Relaxed structures: TiNiGe2

Films of TiNiGe2 with (100) faces were cut to different thicknesses. Each has the bulk's composition, and bare surfaces. Indices refer to the conventional cell of the ordered crystal (Pmn21). The in-plane lattice was held at the bulk's, and all atoms relaxed.

TiNiGe2 (Pmn21), relaxed in r2SCAN (VASP):
{"group": "Pmn2_1", "cell": {"a": 3.86, "b": 5.918, "c": 5.159}, "sites": [["Ge", "2a", 0, 0.4012, 0.1503], ["Ge", "2a", 0, 0.8386, 0.3351], ["Ni", "2a", 0, 0.3598, 0.6748], ["Ti", "2a", 0, 0.8625, 0.8398]]}

The (100) surface of TiNiGe2 (Pmn21), 3.9 Å film, relaxed in r2SCAN (VASP):
8
Lattice="5.9215 0 0 0 5.1588 0 0 0 14.9348" pbc="T T F"
Ge 3.33 3.156 6.024
Ni 3.233 0.694 6.441
Ge 1.272 4.529 6.798
Ti 1.114 1.939 7.132
Ti 4.807 4.518 7.803
Ge 4.649 1.95 8.137
Ni 2.688 3.274 8.494
Ge 2.591 0.576 8.911

The (100) surface of TiNiGe2 (Pmn21), 5.8 Å film, relaxed in r2SCAN (VASP):
12
Lattice="5.9215 0 0 0 5.1588 0 0 0 16.8695" pbc="T T F"
Ge 3.904 3.247 6.308
Ge 1.384 4.52 6.284
Ni 3.565 0.5 6.736
Ti 0.499 2.04 6.795
Ge 1.946 0.674 8.435
Ge 4.468 1.896 8.435
Ni 2.315 3.316 8.435
Ti 5.396 4.454 8.435
Ni 3.565 0.5 10.133
Ti 0.499 2.04 10.075
Ge 3.904 3.247 10.561
Ge 1.384 4.52 10.585

The (100) surface of TiNiGe2 (Pmn21), 7.7 Å film, relaxed in r2SCAN (VASP):
16
Lattice="5.9215 0 0 0 5.1588 0 0 0 18.8043" pbc="T T F"
Ge 3.827 3.145 6.339
Ge 1.401 4.55 6.346
Ni 3.562 0.474 6.782
Ti 0.545 2.038 6.769
Ti 5.432 4.398 8.346
Ni 2.382 3.382 8.41
Ge 2.019 0.872 8.488
Ge 4.619 1.777 8.476
Ge 3.902 3.451 10.316
Ge 1.302 4.356 10.329
Ni 3.539 0.803 10.394
Ti 0.49 1.819 10.458
Ni 2.359 3.053 12.022
Ti 5.376 4.617 12.036
Ge 2.095 0.565 12.465
Ge 4.521 1.971 12.458
